Orthorhombic Ir2Br3I3 from first principles

Ir2Br3I3 was derived from Ru2Br3I3 (Amm2; itself made from RuBr3 by substitution) by replacing Ru by Ir.

Structure relaxed by rev-vdW-DF2 in the program VASP. Also run on that structure: r2SCAN+rVV10 (VASP).

Computing times, on virtual CPUs of a shared server
Method | k-points | One run
rev-vdW-DF2 (VASP) | 7×7×7 | 2.4 min on 6 CPUs
r2SCAN+rVV10 (VASP) | 7×7×7 | 3 min on 8 CPUs
One run is the wall time to compute the 8-atom cell from scratch, at fixed geometry with those k-points, plus any analysis of its bands, orbitals and charges, which differs between methods.

Spin-orbit coupling is left out of the properties listed below, though the crystal holds I and Ir. The formation energy's elemental references include the Br2 molecule and the I2 molecule. In rev-vdW-DF2, the valence edge lies off the points of symmetry and was only roughly located, which at times puts the hole mass 10% or more off.

The crystal is orthorhombic (Amm2). Its primitive cell in POSCAR format:
Ir2Br3I3
1.0
0 0 6.6284
6.6364 -0.0199 0
-3.304 5.7555 0
Br Ir I
3 2 3
Direct
0 0.0062 0.2997
0 0.2997 0.0062
0.5 0.2977 0.2977
0.7521 0.0032 0.0032
0.2479 0.0032 0.0032
0.5 0.6941 0.0043
0.5 0.0043 0.6941
0 0.6915 0.6915

Ir has 3 Br at 2.56 to 2.57 and 3 I at 2.64 to 2.65 Å.

Property | Method and value
Band gap (eV) | rev-vdW-DF2 gives 0.99, r2SCAN+rVV10 gives 1.24
Formation energy (eV/atom) | rev-vdW-DF2 gives −0.406
Volume per atom (Å³) | rev-vdW-DF2 gives 31.59
Harmonic-mean hole mass (m_e) | rev-vdW-DF2 gives 2.16

In rev-vdW-DF2 the gap is nearly direct; the valence edge is mainly Ir d and I p.